Trigonal Mg3Zn3SSe5 from first principles

Mg3Zn3SSe5 was derived from Cd3Zn3SSe5 (P3m1; itself made from CdSe by substitution) by replacing Cd by Mg.

The geometry is from PBEsol (VASP, 450 eV cutoff) under symmetry constraints. Single-point runs followed with the hybrid HSE06 (VASP). Values from the machine-learned potential PET-OMAD-S follow a separate relaxation.

Computing times, on virtual CPUs of a shared server
Method | k-points | One run
PBEsol (VASP) | 8×8×1 | 3.4 min on 1 CPU
LAK (VASP) | 8×8×1 | 49 min on 2 CPUs
HSE06 (VASP) | 4×4×1 | 6.6 min on 4 CPUs
PET-OMAD-S | n/a | under 1 s on 1 CPU
One run is the wall time to compute the 12-atom cell from scratch, at fixed geometry with those k-points, plus any analysis of its bands, orbitals and charges, which differs between methods.

The formation energy's elemental references include the S8 molecule.

The crystal is trigonal (P3m1). Its primitive cell in POSCAR format:
Mg3Zn3SSe5
1.0
4.0424 0 0
-2.0212 3.5008 0
0 0 20.0499
S Zn Se Mg
1 3 5 3
Direct
0.3333 0.6667 0.7962
0.3333 0.6667 0.6801
0.6667 0.3333 0.8284
0.3333 0.6667 0.9901
0.6667 0.3333 0.287
0.3333 0.6667 0.1118
0.6667 0.3333 0.6395
0.3333 0.6667 0.4629
0.6667 0.3333 0.9507
0.6667 0.3333 0.1591
0.3333 0.6667 0.335
0.6667 0.3333 0.511

Band gap (eV): PBEsol gives 1.70, HSE06 gives 2.91
Formation energy (eV/atom): PBEsol gives −0.937, PET-OMAD-S gives −0.943
Volume per atom (Å³): PBEsol gives 23.64, PET-OMAD-S gives 23.61
Bulk modulus (GPa): PET-OMAD-S gives 54
Harmonic-mean electron mass (m_e): PBEsol gives 0.155

In PBEsol the gap is direct; the valence edge is mainly Se p; the conduction edge is mainly Zn s and Se s. Local-orbital RPBE in the program SIESTA disagrees on the volume per atom, giving 25.74 Å³.

At 0 K, PET-OMAD-S finds no imaginary vibration in a supercell of 48 atoms.